Relaxed structures: Y

Biaxial strain was applied to pure Y in the (11-20) plane. Positive strain is tensile. The atoms and the rest of the lattice relaxed, so that the only stress is the imposed one.

Y (P63/mmc), relaxed in PBE+rVV10L (VASP):
{"group": "P6_3/mmc", "cell": {"a": 3.635, "c": 5.653}, "sites": [["Y", "2c", "1/3", "2/3", 0.25]]}

Y (P63/mmc), -1.5% biaxial strain in the (11-20) plane, relaxed in PBEsol (our DFT code):
{"group": "Cmcm", "cell": {"a": 3.634, "b": 6.138, "c": 5.513}, "sites": [["Y", "4c", 0, 0.3306, 0.75]]}

Y (P63/mmc), -1.5% biaxial strain in the (11-20) plane, relaxed in r2SCAN (our DFT code):
{"group": "Cmcm", "cell": {"a": 3.721, "b": 6.286, "c": 5.61}, "sites": [["Y", "4c", 0, 0.3302, 0.75]]}

Y (P63/mmc), -1.5% biaxial strain in the (11-20) plane, relaxed in PBE (CP2K):
{"group": "Cmcm", "cell": {"a": 3.694, "b": 6.238, "c": 5.626}, "sites": [["Y", "4c", 0, 0.3308, 0.75]]}

Y (P63/mmc), -0.75% biaxial strain in the (11-20) plane, relaxed in PBEsol (our DFT code):
{"group": "Cmcm", "cell": {"a": 3.615, "b": 6.185, "c": 5.555}, "sites": [["Y", "4c", 0, 0.3321, 0.75]]}

Y (P63/mmc), -0.75% biaxial strain in the (11-20) plane, relaxed in r2SCAN (our DFT code):
{"group": "Cmcm", "cell": {"a": 3.702, "b": 6.334, "c": 5.653}, "sites": [["Y", "4c", 0, 0.3318, 0.75]]}

Y (P63/mmc), -0.75% biaxial strain in the (11-20) plane, relaxed in PBE (CP2K):
{"group": "Cmcm", "cell": {"a": 3.674, "b": 6.285, "c": 5.669}, "sites": [["Y", "4c", 0, 0.3321, 0.75]]}

Y (P63/mmc), +0.75% biaxial strain in the (11-20) plane, relaxed in PBEsol (our DFT code):
{"group": "Cmcm", "cell": {"a": 3.581, "b": 6.278, "c": 5.639}, "sites": [["Y", "4c", 0, 0.3345, 0.25]]}

Y (P63/mmc), +0.75% biaxial strain in the (11-20) plane, relaxed in r2SCAN (our DFT code):
{"group": "Cmcm", "cell": {"a": 3.668, "b": 6.429, "c": 5.739}, "sites": [["Y", "4c", 0, 0.3347, 0.25]]}

Y (P63/mmc), +0.75% biaxial strain in the (11-20) plane, relaxed in PBE (CP2K):
{"group": "Cmcm", "cell": {"a": 3.639, "b": 6.38, "c": 5.754}, "sites": [["Y", "4c", 0, 0.3344, 0.25]]}

Y (P63/mmc), +1.5% biaxial strain in the (11-20) plane, relaxed in PBEsol (our DFT code):
{"group": "Cmcm", "cell": {"a": 3.565, "b": 6.325, "c": 5.681}, "sites": [["Y", "4c", 0, 0.3355, 0.25]]}

Y (P63/mmc), +1.5% biaxial strain in the (11-20) plane, relaxed in PBE+rVV10L (VASP):
{"group": "Cmcm", "cell": {"a": 3.602, "b": 6.39, "c": 5.738}, "sites": [["Y", "4c", 0, 0.3355, 0.25]]}

Y (P63/mmc), +1.5% biaxial strain in the (11-20) plane, relaxed in r2SCAN (our DFT code):
{"group": "Cmcm", "cell": {"a": 3.651, "b": 6.477, "c": 5.781}, "sites": [["Y", "4c", 0, 0.3359, 0.25]]}

Y (P63/mmc), +1.5% biaxial strain in the (11-20) plane, relaxed in PBE (CP2K):
{"group": "Cmcm", "cell": {"a": 3.622, "b": 6.427, "c": 5.797}, "sites": [["Y", "4c", 0, 0.3354, 0.25]]}

Y (P63/mmc), +1.5% biaxial strain in the (11-20) plane, other dimensions held, relaxed in PBEsol (our DFT code):
{"group": "Cmcm", "cell": {"a": 3.598, "b": 6.325, "c": 5.681}, "sites": [["Y", "4c", 0, 0.3347, 0.25]]}

Y (P63/mmc), +1.5% biaxial strain in the (11-20) plane, other dimensions held, relaxed in r2SCAN (our DFT code):
{"group": "Cmcm", "cell": {"a": 3.684, "b": 6.477, "c": 5.781}, "sites": [["Y", "4c", 0, 0.3349, 0.25]]}

Y (P63/mmc), +1.5% biaxial strain in the (11-20) plane, other dimensions held, relaxed in PBE (CP2K):
{"group": "Cmcm", "cell": {"a": 3.656, "b": 6.427, "c": 5.797}, "sites": [["Y", "4c", 0, 0.3346, 0.25]]}
